Orthorhombic Ta3Zr3Sn2 from first principles

This crystal was derived from Ta3Nb3Sn2 (Pmm2; itself made from Nb3Sn by substitution) by replacing Nb by Zr.

Quantum ESPRESSO relaxed the cell in PBEsol, with GBRV 1.5 ultrasoft PBEsol pseudopotentials, cutoffs of 60 Ry for the orbitals and 480 Ry for the density, and Gaussian smearing of 0.1 eV. That geometry also served for LAK (VASP). A copy was also relaxed with the machine-learned potential PET-MAD-S 1.6.

Computing times, on virtual CPUs of a shared server
Method | k-points | One run
PBEsol (Quantum ESPRESSO) | 7×7×7 | 2.8 min on 8 CPUs
LAK (VASP) | 7×7×7 | not given
PET-MAD-S 1.6 | n/a | under 1 s on 1 CPU
One run is the wall time to compute the 8-atom cell from scratch, at fixed geometry with those k-points, plus any analysis of its bands, orbitals and charges, which differs between methods.

The density of states is a broadened average over interpolated bands, and can be 20% or more from the value at the Fermi level itself.

The crystal is orthorhombic (Pmm2). Its primitive cell in POSCAR format:
Ta3Zr3Sn2
1.0
5.346 0 0
0 5.4357 0
0 0 5.4206
Zr Sn Ta
3 2 3
Direct
0 0.5 0.7537
0.7467 0 0.4942
0.2533 0 0.4942
0 0 0.9988
0.5 0.5 0.5018
0 0.5 0.2414
0.5 0.2535 0.008
0.5 0.7465 0.008

Property | PBEsol | PET-MAD-S 1.6 | LAK
Formation energy (eV/atom) | −0.184 | −0.211 | n/a
Volume per atom (Å³) | 19.69 | 20.28 | n/a
Bulk modulus (GPa) | n/a | 124 | n/a
Density of states within 0.4 eV of E_F (states/eV per atom) | 1.22 | n/a | 1.08

It has no band gap in PBEsol, and the states at the Fermi level are mainly Ta d and Zr d.

At 0 K, PET-MAD-S 1.6 finds no imaginary vibration in a supercell of 64 atoms.